Relaxed structures: Ag2HgSnS3Te

Films of Ag2HgSnS3Te with (010) faces were cut to different thicknesses. Each has the bulk's composition, and bare surfaces. Indices refer to the conventional cell of the ordered crystal (Cm). The in-plane lattice was held at the bulk's, and all atoms relaxed.

The (010) surface of Ag2HgSnS3Te (Cm), 4.1 Å film, relaxed in HSE06:
8
Lattice="7.5114 -0.0622 0 -2.5532 6.9669 0 0 0 16.9171" pbc="T T F"
S 2.745 1.254 6.346
Ag 1.926 3.37 6.998
Te 6.218 0.184 8.459
Sn 3.485 0.563 8.459
Hg -0.679 2.792 8.459
S 0.649 4.853 8.459
Ag 1.926 3.37 9.92
S 2.745 1.254 10.571

The (010) surface of Ag2HgSnS3Te (Cm), 4.1 Å film, relaxed in PBEsol:
8
Lattice="7.3763 -0.0017 0 -2.4522 6.8456 0 0 0 16.9171" pbc="T T F"
S 2.833 1.42 6.329
Ag 1.821 3.382 7.053
Sn 3.464 0.633 8.459
Hg -0.575 2.528 8.459
S 0.477 4.788 8.459
Te 3.688 6.831 8.459
Ag 1.821 3.382 9.864
S 2.833 1.42 10.588

The (010) surface of Ag2HgSnS3Te (Cm), 4.1 Å film, relaxed in r2SCAN:
8
Lattice="7.485 -0.0422 0 -2.5259 6.9426 0 0 0 16.9171" pbc="T T F"
S 2.818 1.352 6.344
Ag 1.869 3.391 7.04
Te 6.222 0.063 8.459
Sn 3.501 0.584 8.459
Hg -0.635 2.659 8.459
S 0.531 4.855 8.459
Ag 1.869 3.391 9.877
S 2.818 1.352 10.573

The (010) surface of Ag2HgSnS3Te (Cm), 8.2 Å film, relaxed in HSE06:
16
Lattice="7.5114 -0.0622 0 -2.5532 6.9669 0 0 0 21.0028" pbc="T T F"
S 2.357 0.847 6.381
Ag 1.861 2.976 7.287
Te 6.331 0.813 7.857
Sn 3.624 0.139 8.213
S 1.028 4.7 8.713
Hg 6.158 3.17 9.088
Ag 0.087 0.355 10.339
S 2.6 1.129 10.259
Ag 2.567 3.807 10.664
S 5.079 4.581 10.744
Hg 1.126 6.684 11.915
S 6.061 1.185 12.29
Sn 6.103 3.591 12.79
Te 1.298 4.328 13.146
Ag 4.34 6.428 13.716
S 4.836 4.299 14.621

The (010) surface of Ag2HgSnS3Te (Cm), 8.2 Å film, relaxed in PBEsol:
16
Lattice="7.3763 -0.0017 0 -2.4522 6.8456 0 0 0 21.0028" pbc="T T F"
S 2.188 0.868 6.503
Ag 1.789 2.917 7.525
Te 6.339 0.8 7.821
Sn 3.605 0.214 8.284
S 1.033 4.655 8.881
Hg 6.109 3.134 9.079
Ag 0.133 0.345 10.318
S 2.531 1.18 10.344
Ag 2.595 3.767 10.685
S 4.993 4.602 10.659
Hg 1.195 6.558 11.923
S 5.947 1.232 12.121
Sn 6.067 3.636 12.719
Te 1.425 4.224 13.182
Ag 4.251 6.338 13.478
S 4.65 4.29 14.5

The (010) surface of Ag2HgSnS3Te (Cm), 8.2 Å film, relaxed in r2SCAN:
16
Lattice="7.485 -0.0422 0 -2.5259 6.9426 0 0 0 21.0028" pbc="T T F"
S 2.35 0.888 6.406
Ag 1.858 2.955 7.429
Te 6.364 0.798 7.827
Sn 3.642 0.142 8.218
S 1.006 4.698 8.785
Hg 6.051 3.098 9.121
Ag 0.12 0.403 10.345
S 2.608 1.173 10.268
Ag 2.599 3.853 10.657
S 5.088 4.624 10.735
Hg 1.046 6.591 11.882
S 6.011 1.206 12.217
Sn 6.121 3.592 12.785
Te 1.359 4.291 13.176
Ag 4.338 6.405 13.574
S 4.829 4.338 14.596

The (010) surface of Ag2HgSnS3Te (Cm), 12.3 Å film, relaxed in HSE06:
24
Lattice="7.5114 -0.0622 0 -2.5532 6.9669 0 0 0 25.0884" pbc="T T F"
S 2.339 0.738 6.389
Ag 1.855 2.914 7.117
Te 6.25 0.75 7.954
Sn 3.543 0.14 8.304
S 0.957 4.643 8.479
Hg 6.28 3.25 8.942
Ag 2.534 3.513 10.194
Ag -0.009 0.329 10.417
S 2.526 0.961 10.379
S 4.915 4.51 10.618
Hg 3.738 0.175 12.544
S 6.179 1.146 12.544
Sn 6.071 3.574 12.544
Te 1.208 4.35 12.544
S 4.915 4.51 14.47
Ag -0.009 0.329 14.672
S 2.526 0.961 14.709
Ag 2.534 3.513 14.895
Hg 6.28 3.25 16.147
S 0.957 4.643 16.61
Sn 3.543 0.14 16.784
Te 6.25 0.75 17.135
Ag 1.855 2.914 17.971
S 2.339 0.738 18.7

The (010) surface of Ag2HgSnS3Te (Cm), 12.3 Å film, relaxed in PBEsol:
24
Lattice="7.3763 -0.0017 0 -2.4522 6.8456 0 0 0 25.0884" pbc="T T F"
S 2.232 0.736 6.448
Ag 1.808 2.829 7.314
Te 6.254 0.758 7.963
Sn 3.519 0.176 8.348
S 0.944 4.565 8.593
Hg 6.134 3.203 9.035
Ag 2.567 3.496 10.19
S 2.47 1.009 10.428
Ag 0.001 0.379 10.451
S 4.809 4.574 10.618
Hg 3.68 0.185 12.544
S 6.131 1.131 12.544
Sn 5.993 3.588 12.544
Te 1.285 4.256 12.544
S 4.809 4.574 14.471
Ag 0.001 0.379 14.637
S 2.47 1.009 14.661
Ag 2.567 3.496 14.899
Hg 6.134 3.203 16.053
S 0.944 4.565 16.495
Sn 3.519 0.176 16.74
Te 6.254 0.758 17.126
Ag 1.808 2.829 17.774
S 2.232 0.736 18.641

The (010) surface of Ag2HgSnS3Te (Cm), 12.3 Å film, relaxed in r2SCAN:
24
Lattice="7.485 -0.0422 0 -2.5259 6.9426 0 0 0 25.0884" pbc="T T F"
S 2.37 0.782 6.386
Ag 1.856 2.89 7.249
Te 6.289 0.712 7.94
Sn 3.553 0.118 8.304
S 0.873 4.617 8.516
Hg 6.126 3.158 9.003
Ag 2.544 3.542 10.133
Ag 0.032 0.401 10.432
S 2.554 1.001 10.382
S 4.891 4.574 10.628
Hg 3.725 0.155 12.544
S 6.195 1.161 12.544
Sn 6.076 3.602 12.544
Te 1.262 4.309 12.544
S 4.891 4.574 14.46
Ag 0.032 0.401 14.656
S 2.554 1.001 14.707
Ag 2.544 3.542 14.956
Hg 6.126 3.158 16.085
S 0.873 4.617 16.573
Sn 3.553 0.118 16.785
Te 6.289 0.712 17.148
Ag 1.856 2.89 17.839
S 2.37 0.782 18.702

The (010) surface of Ag2HgSnS3Te (Cm), 16.3 Å film, relaxed in HSE06:
32
Lattice="7.5114 -0.0622 0 -2.5532 6.9669 0 0 0 29.1741" pbc="T T F"
S 2.305 0.732 6.349
Ag 1.803 2.892 7.128
Te 6.226 0.762 7.87
Sn 3.528 0.1 8.241
S 0.91 4.618 8.5
Hg 6.186 3.198 8.999
Ag 2.524 3.538 10.207
Ag 0.02 0.258 10.28
S 2.512 0.969 10.306
S 4.915 4.496 10.69
Hg 3.723 0.132 12.413
S 6.141 1.114 12.368
Sn 6.067 3.526 12.632
Te 1.203 4.323 12.59
Ag 0.044 0.086 14.233
S 2.465 0.965 14.605
S 4.944 4.417 14.569
Ag 2.523 3.538 14.941
Sn 3.588 0.073 16.542
Te 6.235 0.808 16.584
Hg -1.309 3.646 16.761
S 1.109 4.629 16.806
S 2.436 1.044 18.484
Ag 2.499 3.711 18.894
S 4.991 4.422 18.868
Ag 0.045 0.085 18.967
Hg 1.154 6.712 20.175
S 5.942 1.104 20.674
Sn 6.007 3.552 20.933
Te 1.193 4.277 21.304
Ag 4.282 6.344 22.046
S 4.784 4.185 22.826

The (010) surface of Ag2HgSnS3Te (Cm), 16.3 Å film, relaxed in PBEsol:
32
Lattice="7.3763 -0.0017 0 -2.4522 6.8456 0 0 0 29.1741" pbc="T T F"
S 2.187 0.743 6.441
Ag 1.749 2.814 7.364
Te 6.229 0.768 7.886
Sn 3.503 0.135 8.309
S 0.889 4.545 8.659
Hg 6.032 3.137 9.098
Ag 2.558 3.523 10.232
Ag 0.031 0.304 10.331
S 2.452 1.023 10.376
S 4.818 4.547 10.705
Hg 3.647 0.152 12.447
S 6.08 1.087 12.364
Sn 5.996 3.523 12.647
Te 1.282 4.236 12.621
Ag 0.073 0.095 14.206
S 2.39 1.018 14.587
S 4.852 4.44 14.587
Ag 2.535 3.517 14.968
Sn 3.534 0.101 16.527
Te 6.196 0.813 16.553
Hg -1.267 3.575 16.727
S 1.166 4.511 16.81
S 2.356 1.125 18.469
Ag 2.493 3.726 18.843
S 4.914 4.445 18.798
Ag 0.096 0.101 18.942
Hg 1.118 6.561 20.076
S 5.803 1.121 20.516
Sn 5.966 3.557 20.865
Te 1.315 4.192 21.288
Ag 4.211 6.236 21.81
S 4.649 4.165 22.733

The (010) surface of Ag2HgSnS3Te (Cm), 16.3 Å film, relaxed in r2SCAN:
32
Lattice="7.485 -0.0422 0 -2.5259 6.9426 0 0 0 29.1741" pbc="T T F"
S 2.322 0.79 6.358
Ag 1.793 2.875 7.282
Te 6.259 0.744 7.851
Sn 3.536 0.079 8.239
S 0.821 4.603 8.564
Hg 5.993 3.096 9.081
Ag 2.532 3.585 10.164
Ag 0.07 0.318 10.285
S 2.538 1.022 10.306
S 4.895 4.558 10.723
S 6.141 1.114 12.339
Hg 3.7 0.092 12.389
Te 1.258 4.271 12.623
Sn 6.072 3.532 12.652
Ag 0.085 0.09 14.16
S 2.463 0.992 14.588
S 4.942 4.442 14.586
Ag 2.565 3.54 15.015
Sn 3.592 0.082 16.522
Te 6.264 0.778 16.551
Hg 6.18 3.542 16.786
S 1.136 4.607 16.835
S 2.415 1.108 18.451
Ag 2.549 3.769 18.889
S 5.018 4.472 18.868
Ag 0.052 0.135 19.01
Hg 0.988 6.588 20.093
S 5.827 1.111 20.61
Sn 6.015 3.53 20.935
Te 1.253 4.237 21.323
Ag 4.272 6.325 21.892
S 4.802 4.24 22.817
